Relaxed structures: SbGaSeTe2

In SbGaSeTe2, every Ga atom was replaced by In or Bi. Each began in the structure of SbGaSeTe2, and the atoms and the lattice relaxed within its symmetry.

SbGaSeTe2 (R3m), unstable to distortion according to a learned potential, relaxed in r2SCAN+D4 (VASP):
{"group": "R3m", "cell": {"a": 4.064, "c": 29.731}, "sites": [["Ga", "3a", 0, 0, 0.8942], ["Sb", "3a", 0, 0, 0.1103], ["Se", "3a", 0, 0, 0.5051], ["Te", "3a", 0, 0, 0.2734], ["Te", "3a", 0, 0, 0.7171]]}

SbGaSeTe2 (R3m), unstable to distortion according to a learned potential, relaxed in LDA (CP2K):
{"group": "R3m", "cell": {"a": 4.033, "c": 28.496}, "sites": [["Ga", "3a", 0, 0, 0.1047], ["Sb", "3a", 0, 0, 0.8912], ["Se", "3a", 0, 0, 0.4942], ["Te", "3a", 0, 0, 0.2873], ["Te", "3a", 0, 0, 0.7226]]}

SbInSeTe2 (R3m), relaxed in LDA (CP2K):
{"group": "R3m", "cell": {"a": 4.159, "c": 28.65}, "sites": [["In", "3a", 0, 0, 0.1055], ["Sb", "3a", 0, 0, 0.893], ["Se", "3a", 0, 0, 0.4967], ["Te", "3a", 0, 0, 0.2865], ["Te", "3a", 0, 0, 0.7183]]}

SbBiSeTe2 (R3m), relaxed in PBE+D3(BJ) (VASP):
{"group": "R3m", "cell": {"a": 4.242, "c": 29.549}, "sites": [["Bi", "3a", 0, 0, 0.894], ["Sb", "3a", 0, 0, 0.1055], ["Se", "3a", 0, 0, 0.498], ["Te", "3a", 0, 0, 0.2886], ["Te", "3a", 0, 0, 0.7139]]}

SbBiSeTe2 (R3m), relaxed in r2SCAN+D4 (VASP):
{"group": "R3m", "cell": {"a": 4.256, "c": 30.809}, "sites": [["Bi", "3a", 0, 0, 0.1079], ["Sb", "3a", 0, 0, 0.8925], ["Se", "3a", 0, 0, 0.5018], ["Te", "3a", 0, 0, 0.2812], ["Te", "3a", 0, 0, 0.7166]]}

SbBiSeTe2 (R3m), relaxed in LDA (CP2K):
{"group": "R3m", "cell": {"a": 4.229, "c": 29.39}, "sites": [["Bi", "3a", 0, 0, 0.1063], ["Sb", "3a", 0, 0, 0.894], ["Se", "3a", 0, 0, 0.5018], ["Te", "3a", 0, 0, 0.2856], ["Te", "3a", 0, 0, 0.7123]]}

SbInSeTe2 (R3m), held on the lattice of SbGaSeTe2, relaxed in PBE+D3(BJ) (VASP):
{"group": "R3m", "cell": {"a": 4.052, "c": 28.507}, "sites": [["In", "3a", 0, 0, 0.1048], ["Sb", "3a", 0, 0, 0.8947], ["Se", "3a", 0, 0, 0.4963], ["Te", "3a", 0, 0, 0.2904], ["Te", "3a", 0, 0, 0.7138]]}

SbInSeTe2 (R3m), held on the lattice of SbGaSeTe2, relaxed in LDA (CP2K):
{"group": "R3m", "cell": {"a": 4.033, "c": 28.496}, "sites": [["In", "3a", 0, 0, 0.8948], ["Sb", "3a", 0, 0, 0.1058], ["Se", "3a", 0, 0, 0.504], ["Te", "3a", 0, 0, 0.2848], ["Te", "3a", 0, 0, 0.7106]]}
